Hexagonal ZrAg3B2 from first principles

This crystal was derived from ScCo3B2 (P6/mmm) by replacing Sc by Zr, then replacing Co by Ag.

Method
PBE: plane-wave DFT (GPAW), gave the structure
PET-OMat-S: machine-learned potential, relaxed for itself
PBEsol: plane-wave DFT (VASP), relaxed for itself

Computing times, on virtual CPUs of a shared server
Method | k-points | One run
PBE (GPAW) | 8×8×11 | 2.2 min on 2 CPUs
PBEsol (VASP) | 8×8×11 | not given
r2SCAN (VASP) | 8×8×11 | not given
PET-OMat-S | n/a | under 1 s on 1 CPU
One run is the wall time to compute the 6-atom cell from scratch, at fixed geometry with those k-points, plus any analysis of its bands, orbitals and charges, which differs between methods.

A machine-learned potential finds that this structure, once disturbed, distorts and gains at least 312 meV per atom. The density of states is a broadened average over interpolated bands, and can be 20% or more from the value at the Fermi level itself.

Structure
The crystal is hexagonal, P6/mmm (No. 191), with a = 5.584 Å, c = 3.260 Å. Its sites are B 2c (1/3, 2/3, 0); Zr 1a (0, 0, 0); Ag 3g (0, 1/2, 1/2).

Properties
Formation energy (eV/atom): PBE gives 0.555, PET-OMat-S gives 0.560, PBEsol gives 0.481
Volume per atom (Å³): PBE gives 14.67, PET-OMat-S gives 14.68, PBEsol gives 14.09
Bulk modulus (GPa): PET-OMat-S gives 140
Density of states at E_F (states/eV per atom): PBE gives 0.37, PBEsol gives 0.36

It has no band gap in PBE, and the states at the Fermi level are mainly Zr d and Ag d.

Stability
At 0 K, PET-OMat-S finds it unstable, with imaginary vibration in a supercell of 12 atoms (down to 102i cm⁻¹). In PBE it is unstable against its elements.